Crystal record: Au3PdSn4 (P2/m)

This crystal was modelled from Au3CuSn4 (P2/m; itself made from AuSn by substitution) by replacing Cu by Pd.

VASP relaxed the cell in PBE, with PBE PAW potentials (Pd, Sn_d, Au), a 500 eV cutoff, Gaussian smearing of 0.1 eV. A copy was also relaxed with the machine-learned potential PET-OMat-S.

Computing times, on virtual CPUs of a shared server
Method | k-points | One run
PBE (VASP) | 7×9×5 | 2.5 min on 6 CPUs
PET-OMat-S | n/a | under 1 s on 1 CPU
One run is the wall time to compute the 8-atom cell from scratch, at fixed geometry with those k-points, plus any analysis of its bands, orbitals and charges, which differs between methods.

The density of states is a broadened average over interpolated bands, and can be 20% or more from the value at the Fermi level itself.

The crystal is monoclinic (P2/m). Its primitive cell in fractional coordinates:
a, b, c = 5.697, 4.317, 7.473 Å; α, β, γ = 90°, 89.63°, 90°
Pd 0.5 0.5 0.5
Sn 0.2544 0.5 0.8266
Sn 0.7356 0 0.6579
Sn 0.2644 0 0.3421
Sn 0.7456 0.5 0.1734
Au 0.5 0 0
Au 0 0 0
Au 0 0.5 0.5

Property | Method and value
Formation energy (eV/atom) | PBE gives −0.269, PET-OMat-S gives −0.279
Volume per atom (Å³) | PBE gives 22.97, PET-OMat-S gives 23.05
Bulk modulus (GPa) | PET-OMat-S gives 71
Density of states at E_F (states/eV per atom) | PBE gives 0.34

It has no band gap in PBE.

At 0 K, PET-OMat-S finds no imaginary vibration in a supercell of 32 atoms.